Relaxed structures: NiO2

In NiO2, every O atom was replaced by S or Se. Each began in the structure of NiO2, and the atoms and the lattice relaxed within its symmetry.

NiO2 (P-3m1), relaxed in r2SCAN+D3(BJ) (VASP):
{"group": "P-3m1", "cell": {"a": 2.78, "c": 4.35}, "sites": [["Ni", "1a", 0, 0, 0], ["O", "2d", "1/3", "2/3", 0.2165]]}

NiO2 (P-3m1), relaxed in vdW-DF3-opt1 (Quantum ESPRESSO):
{"group": "P-3m1", "cell": {"a": 2.793, "c": 4.286}, "sites": [["Ni", "1a", 0, 0, 0], ["O", "2d", "1/3", "2/3", 0.2182]]}

NiS2 (P-3m1), relaxed in r2SCAN+D3(BJ) (VASP):
{"group": "P-3m1", "cell": {"a": 3.346, "c": 4.755}, "sites": [["Ni", "1a", 0, 0, 0], ["S", "2d", "1/3", "2/3", 0.2424]]}

NiS2 (P-3m1), relaxed in rev-vdW-DF2 (VASP):
{"group": "P-3m1", "cell": {"a": 3.382, "c": 4.578}, "sites": [["Ni", "1a", 0, 0, 0], ["S", "2d", "1/3", "2/3", 0.252]]}

NiS2 (P-3m1), relaxed in vdW-DF3-opt1 (Quantum ESPRESSO):
{"group": "P-3m1", "cell": {"a": 3.369, "c": 4.523}, "sites": [["Ni", "1a", 0, 0, 0], ["S", "2d", "1/3", "2/3", 0.2531]]}

NiSe2 (P-3m1), relaxed in r2SCAN+D3(BJ) (VASP):
{"group": "P-3m1", "cell": {"a": 3.544, "c": 4.913}, "sites": [["Ni", "1a", 0, 0, 0], ["Se", "2d", "1/3", "2/3", 0.2478]]}

NiSe2 (P-3m1), relaxed in rev-vdW-DF2 (VASP):
{"group": "P-3m1", "cell": {"a": 3.582, "c": 4.835}, "sites": [["Ni", "1a", 0, 0, 0], ["Se", "2d", "1/3", "2/3", 0.2533]]}

NiSe2 (P-3m1), relaxed in vdW-DF3-opt1 (Quantum ESPRESSO):
{"group": "P-3m1", "cell": {"a": 3.551, "c": 4.795}, "sites": [["Ni", "1a", 0, 0, 0], ["Se", "2d", "1/3", "2/3", 0.2523]]}

NiSe2 (P-3m1), relaxed in LDA (Quantum ESPRESSO):
{"group": "P-3m1", "cell": {"a": 3.521, "c": 4.662}, "sites": [["Ni", "1a", 0, 0, 0], ["Se", "2d", "1/3", "2/3", 0.2563]]}
